Computed properties of Hf2Pt3Se10 (P-3m1)

Hf2Pt3Se10 was built from Ti2Pt3Se10 (P-3m1; itself made from PtSe2 by substitution) by replacing Ti by Hf.

The geometry is from PBE+D3(BJ) (VASP, 450 eV cutoff) under symmetry constraints. Single-point runs followed with r2SCAN (VASP).

Computing times, on virtual CPUs of a shared server
Method | k-points | One run
PBE+D3(BJ) (VASP) | 10×10×1 | 6 min on 2 CPUs
r2SCAN (VASP) | 10×10×1 | 25 min on 2 CPUs
One run is the wall time to compute the 15-atom cell from scratch, at fixed geometry with those k-points, plus any analysis of its bands, orbitals and charges, which differs between methods.

The density of states is a broadened average over interpolated bands, and can be 20% or more from the value at the Fermi level itself.

The crystal is trigonal (P-3m1). Its primitive cell in extended XYZ format, in Å:
15
Lattice="0 -3.2376 1.8692 0 3.2376 1.8692 -26.9868 0 0" pbc="T T T"
Hf -16.517 0 0
Hf -10.47 0 0
Se -20.8 -1.079 1.869
Se -18.103 1.079 1.869
Se -25.691 -1.079 1.869
Se -23.391 1.079 1.869
Se -3.596 -1.079 1.869
Se -1.295 1.079 1.869
Se -8.884 -1.079 1.869
Se -6.187 1.079 1.869
Se -14.947 -1.079 1.869
Se -12.039 1.079 1.869
Pt -22.104 0 0
Pt 0 0 0
Pt -4.883 0 0

Property | PBE+D3(BJ) | r2SCAN
Formation energy (eV/atom) | −0.758 | n/a
Volume per atom (Å³) | 21.78 | n/a
Density of states within 0.4 eV of E_F (states/eV per atom) | 0.18 | 0.13

It has no band gap in PBE+D3(BJ), and the states at the Fermi level are mainly Se p and Hf d.